Relaxed structures from a DFT study of interstitial N in TiO2 (P42/mnm)

They can include metastable forms and reference structures, such as a clean host or a free molecule. Learned potentials proposed many of the starting structures, and made any amorphous part.

A periodic cell (NO52Ti26, net moment 1 μB), relaxed in HSE06:
79
Lattice="9.1927 0 -2.9531 0 4.5963 -8.8593 4.5963 9.1927 0" pbc="T T T"
Ti 6.936 6.883 -10.354
O 8.279 5.453 -10.308
O 10.111 8.257 -10.318
O 8.307 10.067 -10.321
Ti 11.494 11.459 -10.278
O 10.07 12.885 -10.303
O 3.161 7.74 -8.853
Ti 4.646 9.218 -8.858
O 6.006 10.562 -8.863
Ti 4.628 4.638 -8.818
Ti 9.237 4.633 -8.832
O 6.004 5.98 -8.848
O 10.613 5.979 -8.779
O 7.792 7.763 -8.844
Ti 9.168 9.166 -8.823
O 10.591 10.561 -8.835
O 7.758 12.392 -8.825
O 12.339 12.361 -8.824
N 1.512 5.6 -8.335
O 5.484 3.679 -7.371
O 8.287 5.467 -7.376
Ti 6.888 6.866 -7.377
O 5.474 8.255 -7.366
O 10.086 8.284 -7.354
O 3.695 10.04 -7.352
O 8.292 10.045 -7.376
O 12.901 10.065 -7.365
Ti 6.842 11.539 -7.39
Ti 11.483 11.493 -7.382
O 3.808 5.532 -7.315
Ti 11.458 6.825 -7.297
Ti 2.429 7.065 -7.261
O 5.38 12.688 -7.269
O 3.18 3.177 -5.916
O 7.789 3.155 -5.881
Ti 9.181 4.533 -5.895
Ti 4.583 4.569 -5.883
O 6.029 5.974 -5.874
O 10.569 5.997 -5.873
O 7.784 7.766 -5.892
Ti 4.638 9.195 -5.874
Ti 9.2 9.214 -5.914
O 6.028 10.522 -5.883
O 10.541 10.601 -5.908
O 3.231 7.777 -5.784
Ti 2.288 2.228 -4.465
O 10.135 3.787 -4.462
Ti 6.922 6.886 -4.462
O 12.718 9.957 -4.506
Ti 6.899 2.218 -4.427
O 0.878 3.675 -4.414
O 5.505 3.692 -4.401
O 3.717 5.464 -4.401
O 8.283 5.463 -4.394
Ti 11.512 6.867 -4.396
O 5.5 8.273 -4.401
O 10.088 8.282 -4.4
O 8.3 10.064 -4.408
O 1.418 1.408 -2.979
O 7.81 3.135 -2.956
O 3.214 3.192 -3.01
Ti 4.705 4.636 -2.962
Ti 9.228 4.611 -2.963
Ti 13.746 9.124 -2.956
O 5.985 1.39 -2.918
O 6.01 5.994 -2.921
O 10.578 5.976 -2.914
O 3.208 7.72 -2.912
O 12.363 7.721 -2.918
O 7.799 7.772 -2.93
Ti 9.231 9.143 -2.947
Ti 4.588 9.169 -2.948
Ti 2.456 2.379 -1.61
O 5.491 3.678 -1.456
Ti 6.947 6.905 -1.474
O 5.493 8.283 -1.465
O 3.676 0.897 -1.446
O 3.694 5.445 -1.446
O 0.938 1.58 -0.481

A periodic cell (NO52Ti26, net moment 1 μB), relaxed in DD-RSH-CAM:
79
Lattice="9.1927 0 -2.9531 0 4.5963 -8.8593 4.5963 9.1927 0" pbc="T T T"
O 8.28 5.449 -10.31
Ti 6.931 6.876 -10.348
O 10.112 8.263 -10.318
O 8.31 10.062 -10.321
Ti 11.494 11.456 -10.281
O 10.067 12.89 -10.305
O 3.154 7.734 -8.852
Ti 4.647 9.217 -8.856
O 6.008 10.565 -8.861
Ti 4.629 4.634 -8.82
Ti 9.236 4.62 -8.834
O 6.006 5.985 -8.847
O 10.616 5.984 -8.777
O 7.791 7.759 -8.845
Ti 9.169 9.168 -8.825
O 10.593 10.564 -8.836
O 7.754 12.387 -8.827
O 12.338 12.356 -8.825
N 1.503 5.602 -8.332
O 5.484 3.684 -7.372
O 8.29 5.465 -7.375
Ti 6.893 6.868 -7.373
O 5.475 8.263 -7.368
O 10.083 8.286 -7.355
O 3.7 10.038 -7.354
O 8.297 10.042 -7.376
O 12.905 10.063 -7.367
Ti 6.848 11.535 -7.384
Ti 11.482 11.49 -7.38
O 3.807 5.525 -7.318
Ti 11.461 6.829 -7.302
Ti 2.427 7.057 -7.258
O 5.384 12.696 -7.268
O 3.179 3.174 -5.916
O 7.785 3.154 -5.884
Ti 9.179 4.543 -5.895
Ti 4.59 4.573 -5.883
O 6.031 5.978 -5.876
O 10.576 5.996 -5.874
O 7.781 7.764 -5.891
Ti 4.642 9.197 -5.872
Ti 9.201 9.208 -5.912
O 6.03 10.529 -5.882
O 10.548 10.601 -5.908
O 3.229 7.777 -5.788
Ti 2.291 2.234 -4.46
O 10.126 3.784 -4.461
Ti 6.92 6.885 -4.452
O 12.726 9.961 -4.507
Ti 6.899 2.225 -4.427
O 0.875 3.681 -4.414
O 5.5 3.695 -4.402
O 3.722 5.465 -4.401
O 8.288 5.464 -4.396
Ti 11.503 6.868 -4.395
O 5.498 8.277 -4.403
O 10.083 8.284 -4.399
O 8.305 10.063 -4.411
O 1.424 1.41 -2.984
O 7.807 3.132 -2.954
O 3.21 3.191 -3.007
Ti 4.696 4.636 -2.958
Ti 9.224 4.605 -2.96
Ti 13.742 9.125 -2.957
O 5.99 1.39 -2.921
O 6.014 5.994 -2.925
O 10.582 5.977 -2.916
O 3.201 7.722 -2.912
O 12.358 7.719 -2.919
O 7.794 7.77 -2.929
Ti 4.581 9.167 -2.946
Ti 9.223 9.15 -2.944
Ti 2.446 2.379 -1.606
O 5.488 3.683 -1.458
Ti 6.937 6.903 -1.47
O 5.485 8.278 -1.467
O 3.682 0.899 -1.448
O 3.701 5.446 -1.447
O 0.951 1.562 -0.497
